Relaxed structures: Fe2PtPdNi2

In Fe2PtPdNi2, every Fe atom was replaced by Cr or Mn. Each began in the structure of Fe2PtPdNi2, and the atoms and the lattice relaxed within its symmetry.

Fe2PtPdNi2 (P4/mmm), spin-polarized, relaxed in PBEsol (our DFT code):
{"group": "P4/mmm", "cell": {"a": 2.629, "c": 10.722}, "sites": [["Fe", "2g", 0, 0, 0.3245], ["Ni", "2h", 0.5, 0.5, 0.1732], ["Pd", "1d", 0.5, 0.5, 0.5], ["Pt", "1a", 0, 0, 0]]}

Fe2PtPdNi2 (P4/mmm), spin-polarized, relaxed in rev-vdW-DF2 (VASP):
{"group": "P4/mmm", "cell": {"a": 2.649, "c": 10.805}, "sites": [["Fe", "2g", 0, 0, 0.3245], ["Ni", "2h", 0.5, 0.5, 0.1735], ["Pd", "1d", 0.5, 0.5, 0.5], ["Pt", "1a", 0, 0, 0]]}

Fe2PtPdNi2 (P4/mmm), spin-polarized, relaxed in HSE06 (our DFT code) (doubtful: it relaxed to a cell whose proportions differ from the given one's by over 8%):
{"group": "P4/mmm", "cell": {"a": 2.797, "c": 10.057}, "sites": [["Fe", "2g", 0, 0, 0.3195], ["Ni", "2h", 0.5, 0.5, 0.1735], ["Pd", "1d", 0.5, 0.5, 0.5], ["Pt", "1a", 0, 0, 0]]}

Cr2PtPdNi2 (P4/mmm), not the ground state, relaxed in PBEsol (our DFT code) (doubtful):
{"group": "P4/mmm", "cell": {"a": 2.594, "c": 10.854}, "sites": [["Cr", "2g", 0, 0, 0.3217], ["Ni", "2h", 0.5, 0.5, 0.1751], ["Pd", "1d", 0.5, 0.5, 0.5], ["Pt", "1a", 0, 0, 0]]}

Mn2PtPdNi2 (P4/mmm), spin-polarized, relaxed in PBEsol (our DFT code):
{"group": "P4/mmm", "cell": {"a": 2.766, "c": 10.134}, "sites": [["Mn", "2g", 0, 0, 0.3202], ["Ni", "2h", 0.5, 0.5, 0.1717], ["Pd", "1d", 0.5, 0.5, 0.5], ["Pt", "1a", 0, 0, 0]]}

Mn2PtPdNi2 (P4/mmm), spin-polarized, relaxed in rev-vdW-DF2 (VASP):
{"group": "P4/mmm", "cell": {"a": 2.793, "c": 10.175}, "sites": [["Mn", "2g", 0, 0, 0.3202], ["Ni", "2h", 0.5, 0.5, 0.1722], ["Pd", "1d", 0.5, 0.5, 0.5], ["Pt", "1a", 0, 0, 0]]}

Mn2PtPdNi2 (P4/mmm), spin-polarized, relaxed in HSE06 (our DFT code):
{"group": "P4/mmm", "cell": {"a": 2.9, "c": 9.991}, "sites": [["Mn", "2g", 0, 0, 0.3203], ["Ni", "2h", 0.5, 0.5, 0.1634], ["Pd", "1d", 0.5, 0.5, 0.5], ["Pt", "1a", 0, 0, 0]]}
